Monoclinic Li2TlAsSe3S from first principles

Li2TlAsSe3S was derived from Li2TlAsS4 (I-42m) by replacing 75% of the S by Se in an ordered pattern.

Structure relaxed by PBEsol in the program VASP. Relaxed separately: the hybrid HSE06 (VASP) and the machine-learned potential SevenNet-0.

Computing times, on virtual CPUs of a shared AMD EPYC server
Method | k-points | One run
PBEsol (VASP) | 5×5×5 | 91 s on 1 CPU
HSE06 (VASP) | 3×3×3 | 2 min on 16 CPUs
SCAN0 (VASP) | 3×3×3 | 4.9 min on 16 CPUs
SevenNet-0 | n/a | under 1 s on 1 CPU
One run is the wall time to compute the 8-atom cell from scratch, at fixed geometry with those k-points, plus any analysis of its bands, orbitals and charges, which differs between methods. Semilocal runs correct the energies, forces and stresses of HSE06 (VASP) and SCAN0 (VASP) for a coarse k-mesh, and a single run's time leaves them out.

Spin-orbit coupling is left out of the properties listed below, though the crystal holds Tl. The formation energy's elemental references include the S8 molecule. The HSE06 k-mesh is coarse, which can put its gap about 0.05 eV off.

{"space_group": "Cm (No. 8)", "abc_angstrom": [8.089, 9.74, 6.222], "angles": [90, 129.6, 90], "sites": [["Li", "4b", 0.4846, 0.2415, 0.5012], ["Se", "4b", 0.3453, 0.2025, 0.9945], ["Se", "2a", 0.8597, 0, 0.397], ["S", "2a", 0.4678, 0, 0.6116], ["As", "2a", 0.4996, 0, 0.9889], ["Tl", "2a", 0.0132, 0, 0.0112]]}

Band gap (eV): PBEsol gives 0.79, HSE06 gives 1.71
Formation energy (eV/atom): PBEsol gives −0.574, HSE06 gives −0.680, SevenNet-0 gives −0.610
Volume per atom (Å³): PBEsol gives 23.61, HSE06 gives 25.12, SevenNet-0 gives 25.07
Bulk modulus (GPa): PBEsol gives 27, SevenNet-0 gives 18
Harmonic-mean electron mass (m_e): PBEsol gives 0.846, HSE06 gives 0.839

In PBEsol the gap is indirect; the valence edge is mainly Se p and Tl s; the conduction edge is mainly Se p and As s. SCAN0 typically makes a semiconductor's gap 0.7 eV too wide. The hybrid SCAN0 in the program VASP disagrees on the band gap, giving 2.76 eV. MS-PBEl in the program VASP has no result, as its relaxation didn't settle in 14 steps.

At 0 K, PBEsol finds no imaginary vibration at the zone centre.